Hexagonal Mg2RuSn from first principles

Mg2RuSn was built from Mg2RuGa (P63/mmc) by replacing Ga by Sn.

The geometry is from r2SCAN (our DFT code, 500 eV cutoff) under symmetry constraints. Single-point runs followed with the hybrid HSE06 (our DFT code). Values from PBEsol (our DFT code) and the machine-learned potential MACE-MPA-0 follow a separate relaxation.

Computing times, on virtual CPUs of a shared Intel Xeon server
Method | k-points | One run
r2SCAN (our DFT code) | 9×9×4 | 68 s on 1 CPU
r2SCAN (VASP) | 9×9×4 | not given
PBEsol (our DFT code) | 9×9×4 | 35 s on 1 CPU
rSCAN (VASP) | 9×9×4 | not given
HSE06 (our DFT code) | 7×7×3 | 71 s on 4 CPUs
HSE12s (our DFT code) | 7×7×3 | 74 s on 4 CPUs
MACE-MPA-0 | n/a | under 1 s on 1 CPU
PBEsol+DMFT (w2dynamics) | 10×10×4 | not given
One run is the wall time to compute the 8-atom cell from scratch, at fixed geometry with those k-points, plus any analysis of its bands, orbitals and charges, which differs between methods. DMFT's k-points and times are for primitive cells, which can have fewer atoms, and one run covers its bands and all the iterations of its loop.

HSE06 tends to make a metal's bands too wide and its moments too large, so a GGA is often nearer to measurement. The density of states is a broadened average over interpolated bands, and can be 20% or more from the value at the Fermi level itself.

Property | r2SCAN | HSE06 | PBEsol | MACE-MPA-0
Formation energy (eV/atom) | −0.181 | n/a | −0.169 | −0.188
Volume per atom (Å³) | 19.30 | n/a | 19.06 | 19.78
Bulk modulus (GPa) | n/a | n/a | 92 | 76
Density of states at E_F (states/eV per atom) | 0.57 | 0.48 | 0.60 | n/a
Shear modulus (GPa) | n/a | n/a | 39 | 30
Debye temperature from elasticity (K) | n/a | n/a | 322 | 286
Highest phonon at Γ (cm⁻¹) | n/a | n/a | 290 | 255

It has no band gap in r2SCAN. It has none in HSE06 or HSE12s either. Dynamical mean-field theory (PBEsol+DMFT in w2dynamics; U = 4.7 eV and J = 0.62 eV on Ru d) describes the paramagnet at 600 K. Such results depend on U and J. The paramagnet is a Fermi liquid. It has a mass enhancement of 1.1 and no large unscreened d moment.

At 0 K, MACE-MPA-0 finds no imaginary vibration in a supercell of 64 atoms.

The crystal is hexagonal (P63/mmc). Its primitive cell in extended XYZ format, in Å:
8
Lattice="4.5444 0 0 -2.2722 3.9356 0 0 0 8.6312" pbc="T T T"
Mg 0 2.624 4.974
Mg 2.272 1.312 3.657
Mg 2.272 1.312 0.659
Mg 0 2.624 7.973
Sn 0 0 2.158
Sn 0 0 6.473
Ru 0 2.624 2.158
Ru 2.272 1.312 6.473